Relaxed structures: PdAg3Cu2Sn2

Biaxial strain was applied to PdAg3Cu2Sn2 in the (100) plane. Positive strain is tensile. Indices refer to the conventional cell of the ordered crystal (Pm). The atoms and the rest of the lattice relaxed, so that the only stress is the imposed one.

PdAg3Cu2Sn2 (Pm), -1% biaxial strain in the (100) plane, relaxed in PBEsol (VASP):
{"group": "Pm", "cell": {"a": 4.967, "b": 4.5, "c": 5.804, "beta": 91.1}, "sites": [["Ag", "1a", 0.1773, 0, 0.2404], ["Ag", "1a", 0.6851, 0, 0.493], ["Ag", "1b", 0.8335, 0.5, 0.2427], ["Cu", "1a", 0.1581, 0, 0.7644], ["Cu", "1b", 0.3213, 0.5, 0.9949], ["Pd", "1b", 0.8445, 0.5, 0.7583], ["Sn", "1a", 0.656, 0, 0.9777], ["Sn", "1b", 0.3242, 0.5, 0.5287]]}

PdAg3Cu2Sn2 (Pm), -0.5% biaxial strain in the (100) plane, relaxed in PBEsol (VASP):
{"group": "Pm", "cell": {"a": 4.936, "b": 4.523, "c": 5.833, "beta": 90.99}, "sites": [["Ag", "1a", 0.1773, 0, 0.2398], ["Ag", "1a", 0.6852, 0, 0.4944], ["Ag", "1b", 0.8321, 0.5, 0.2429], ["Cu", "1a", 0.1596, 0, 0.7639], ["Cu", "1b", 0.3214, 0.5, 0.9936], ["Pd", "1b", 0.8432, 0.5, 0.7589], ["Sn", "1a", 0.6579, 0, 0.9782], ["Sn", "1b", 0.3232, 0.5, 0.5282]]}

PdAg3Cu2Sn2 (Pm), +0.5% biaxial strain in the (100) plane, relaxed in PBEsol (VASP):
{"group": "Pm", "cell": {"a": 4.877, "b": 4.568, "c": 5.892, "beta": 90.79}, "sites": [["Ag", "1a", 0.1775, 0, 0.2388], ["Ag", "1a", 0.685, 0, 0.4967], ["Ag", "1b", 0.8299, 0.5, 0.2433], ["Cu", "1a", 0.1621, 0, 0.7631], ["Cu", "1b", 0.3218, 0.5, 0.9917], ["Pd", "1b", 0.8409, 0.5, 0.7602], ["Sn", "1a", 0.6613, 0, 0.9785], ["Sn", "1b", 0.3215, 0.5, 0.5276]]}

PdAg3Cu2Sn2 (Pm), +1% biaxial strain in the (100) plane, relaxed in PBEsol (VASP):
{"group": "Pm", "cell": {"a": 4.849, "b": 4.591, "c": 5.921, "beta": 90.7}, "sites": [["Ag", "1a", 0.1779, 0, 0.2385], ["Ag", "1a", 0.6851, 0, 0.4977], ["Ag", "1b", 0.8289, 0.5, 0.2432], ["Cu", "1a", 0.1632, 0, 0.7629], ["Cu", "1b", 0.3216, 0.5, 0.991], ["Pd", "1b", 0.8395, 0.5, 0.7608], ["Sn", "1a", 0.663, 0, 0.9785], ["Sn", "1b", 0.3206, 0.5, 0.5276]]}

PdAg3Cu2Sn2 (Pm), +1% biaxial strain in the (100) plane, other dimensions held, relaxed in PBEsol (VASP):
{"group": "Pm", "cell": {"a": 4.905, "b": 4.591, "c": 5.921, "beta": 90.9}, "sites": [["Ag", "1a", 0.178, 0, 0.2388], ["Ag", "1a", 0.6861, 0, 0.4962], ["Ag", "1b", 0.8307, 0.5, 0.2429], ["Cu", "1a", 0.1606, 0, 0.7644], ["Cu", "1b", 0.3212, 0.5, 0.991], ["Pd", "1b", 0.8409, 0.5, 0.7602], ["Sn", "1a", 0.6609, 0, 0.9779], ["Sn", "1b", 0.3215, 0.5, 0.5286]]}
